Crystal record: PbSnCdSe3 (P21/m)

PbSnCdSe3 was derived from PbSnHgSe3 (P21/m) by replacing Hg by Cd.

Structure relaxed by HSE06 in the program VASP. Relaxed separately: r2SCAN (VASP) and the machine-learned potential SevenNet-0.

Computing times, on virtual CPUs of a shared Intel Xeon server
Method | k-points | One run
HSE06 (VASP) | 2×4×2 | 7.3 min on 16 CPUs
r2SCAN (VASP) | 3×6×3 | 3.9 min on 6 CPUs
mBJ (VASP) | 3×6×3 | 7.1 min on 1 CPU
PBE0 (VASP) | 2×3×2 | 4.4 min on 12 CPUs
SevenNet-0 | n/a | under 1 s on 1 CPU
One run is the wall time to compute the 12-atom cell from scratch, at fixed geometry with those k-points, plus any analysis of its bands, orbitals and charges, which differs between methods. Semilocal runs correct the energies, forces and stresses of HSE06 (VASP) for a coarse k-mesh, and a single run's time leaves them out.

A machine-learned potential finds that this structure, once disturbed, distorts and gains at least 7 meV per atom. Spin-orbit coupling is left out of the properties listed below, though the crystal holds Pb. The HSE06 k-mesh is coarse, which can put its gap about 0.05 eV off.

data_PbSnCdSe3
_symmetry_space_group_name_H-M 'P21/m'
_symmetry_Int_Tables_number 11
_cell_length_a 8.908
_cell_length_b 4.237
_cell_length_c 9.772
_cell_angle_alpha 90
_cell_angle_beta 93.9
_cell_angle_gamma 90
loop_
_atom_site_label
_atom_site_fract_x
_atom_site_fract_y
_atom_site_fract_z
Se1 0.8806 0.25 0.1304
Se2 0.3885 0.25 0.1294
Se3 0.2038 0.25 0.4658
Sn1 0.3454 0.25 0.8536
Cd1 0.103 0.75 0.5942
Pb1 0.1702 0.75 0.1796

At 0 K, SevenNet-0 finds almost no stiffness against one strain.

Property | HSE06 | r2SCAN | SevenNet-0
Band gap (eV) | 1.31 | 1.00 | n/a
Formation energy (eV/atom) | −0.506 | −0.534 | −0.482
Volume per atom (Å³) | 30.66 | 30.58 | 31.23
Harmonic-mean electron mass (m_e) | n/a | 0.388 | n/a
Harmonic-mean hole mass (m_e) | n/a | 0.41 | n/a

SOGGA in the program VASP disagrees on the harmonic-mean electron mass, giving 0.211 m_e. PBE0 typically makes a semiconductor's gap 0.5 eV too wide. The hybrid PBE0 in the program VASP disagrees on the band gap, giving 1.87 eV.